Relaxed structures: WRuNi2

In WRuNi2, every Ni atom was replaced by Al, Cu or Ir. Each began in the structure of WRuNi2, and the atoms and the lattice relaxed within its symmetry.

WRuNi2 (I4/mmm), relaxed in SOGGA (VASP):
{"group": "I4/mmm", "cell": {"a": 3.625, "c": 7.478}, "sites": [["Ni", "4d", 0, 0.5, 0.25], ["Ru", "2b", 0, 0, 0.5], ["W", "2a", 0, 0, 0]]}

WRuNi2 (I4/mmm), relaxed in r2SCAN+rVV10 (our DFT code):
{"group": "I4/mmm", "cell": {"a": 3.63, "c": 7.516}, "sites": [["Ni", "4d", 0, 0.5, 0.25], ["Ru", "2b", 0, 0, 0.5], ["W", "2a", 0, 0, 0]]}

WRuNi2 (I4/mmm), relaxed in LDA (SIESTA):
{"group": "I4/mmm", "cell": {"a": 3.612, "c": 7.422}, "sites": [["Ni", "4d", 0, 0.5, 0.25], ["Ru", "2b", 0, 0, 0.5], ["W", "2a", 0, 0, 0]]}

WRuCu2 (I4/mmm), relaxed in PBEsol (our DFT code):
{"group": "I4/mmm", "cell": {"a": 3.615, "c": 7.958}, "sites": [["Cu", "4d", 0, 0.5, 0.25], ["Ru", "2b", 0, 0, 0.5], ["W", "2a", 0, 0, 0]]}

WRuCu2 (I4/mmm), relaxed in SOGGA (VASP):
{"group": "I4/mmm", "cell": {"a": 3.61, "c": 7.931}, "sites": [["Cu", "4d", 0, 0.5, 0.25], ["Ru", "2b", 0, 0, 0.5], ["W", "2a", 0, 0, 0]]}

WRuCu2 (I4/mmm), relaxed in r2SCAN+rVV10 (our DFT code):
{"group": "I4/mmm", "cell": {"a": 3.612, "c": 7.999}, "sites": [["Cu", "4d", 0, 0.5, 0.25], ["Ru", "2b", 0, 0, 0.5], ["W", "2a", 0, 0, 0]]}

WRuCu2 (I4/mmm), relaxed in LDA (SIESTA):
{"group": "I4/mmm", "cell": {"a": 3.59, "c": 7.901}, "sites": [["Cu", "4d", 0, 0.5, 0.25], ["Ru", "2b", 0, 0, 0.5], ["W", "2a", 0, 0, 0]]}

WRuIr2 (I4/mmm), relaxed in PBEsol (our DFT code):
{"group": "I4/mmm", "cell": {"a": 3.839, "c": 7.701}, "sites": [["Ir", "4d", 0, 0.5, 0.25], ["Ru", "2b", 0, 0, 0.5], ["W", "2a", 0, 0, 0]]}

WRuIr2 (I4/mmm), relaxed in SOGGA (VASP):
{"group": "I4/mmm", "cell": {"a": 3.83, "c": 7.685}, "sites": [["Ir", "4d", 0, 0.5, 0.25], ["Ru", "2b", 0, 0, 0.5], ["W", "2a", 0, 0, 0]]}

WRuIr2 (I4/mmm), relaxed in r2SCAN+rVV10 (our DFT code):
{"group": "I4/mmm", "cell": {"a": 3.844, "c": 7.709}, "sites": [["Ir", "4d", 0, 0.5, 0.25], ["Ru", "2b", 0, 0, 0.5], ["W", "2a", 0, 0, 0]]}

WRuIr2 (I4/mmm), relaxed in LDA (SIESTA):
{"group": "I4/mmm", "cell": {"a": 3.822, "c": 7.651}, "sites": [["Ir", "4d", 0, 0.5, 0.25], ["Ru", "2b", 0, 0, 0.5], ["W", "2a", 0, 0, 0]]}

WRuAl2 (I4/mmm), held on the lattice of WRuNi2, relaxed in r2SCAN (our DFT code):
{"group": "I4/mmm", "cell": {"a": 3.639, "c": 7.544}, "sites": [["Al", "4d", 0, 0.5, 0.25], ["Ru", "2b", 0, 0, 0.5], ["W", "2a", 0, 0, 0]]}
